Relaxed structures: Ga2AlN3

One point defect at a time was put into Ga2AlN3: N vacancy (site 2 of 3); N vacancy (site 3 of 3). The perfect cell has 24 atoms. Its lattice was held, and the atoms relaxed.

A neutral N vacancy (site 2 of 3) in Ga2AlN3 (Cmc21), 24-atom cell, spin-polarized, relaxed in PBEsol (VASP):
23
Lattice="3.1584 0 5.1261 3.1584 0 -5.1261 1.5792 8.1974 0" pbc="T T T"
N 3.151 1.823 -3.238
N 4.738 4.591 -3.185
Ga 4.741 0.925 -2.565
Ga 3.098 3.695 -2.593
Al 4.738 6.36 -2.564
N 4.737 6.369 -0.66
N 1.578 0.944 -0.604
N 4.739 0.943 -0.608
N 3.161 3.609 -0.617
N 6.315 3.61 -0.616
Al 3.162 1.819 -0.013
Al 6.314 1.82 -0.011
Ga 1.58 4.541 -0.002
Ga 3.156 7.285 -0.008
Ga 6.319 7.284 -0.012
Ga 4.738 4.538 0.056
N 3.167 1.831 1.886
N 3.159 7.236 1.954
N 6.314 7.228 1.951
Ga 3.222 3.701 2.534
Al 4.735 6.353 2.542
Ga 4.734 0.907 2.562
N 4.738 6.363 4.431

A neutral N vacancy (site 3 of 3) in Ga2AlN3 (Cmc21), 24-atom cell, relaxed in PBEsol (VASP):
23
Lattice="3.1584 0 5.1261 3.1584 0 -5.1261 1.5792 8.1974 0" pbc="T T T"
N 3.156 1.819 -3.234
N 4.737 4.604 -3.189
Ga 4.738 0.912 -2.559
Ga 3.165 3.645 -2.566
Al 4.734 6.376 -2.553
N 4.739 6.378 -0.654
N 1.573 0.937 -0.603
N 4.742 0.952 -0.602
N 3.159 3.601 -0.618
N 6.328 3.614 -0.616
Al 3.153 1.805 -0.003
Al 6.321 1.817 -0.005
Ga 4.74 4.546 -0.008
Ga 1.592 4.635 -0.032
Ga 3.08 7.24 -0.031
Ga 6.391 7.255 -0.032
N 3.157 1.822 1.891
N 4.738 4.594 1.958
N 3.15 7.247 1.972
N 6.318 7.247 1.976
Al 4.734 6.384 2.497
Ga 4.734 0.912 2.566
Ga 3.152 3.648 2.56
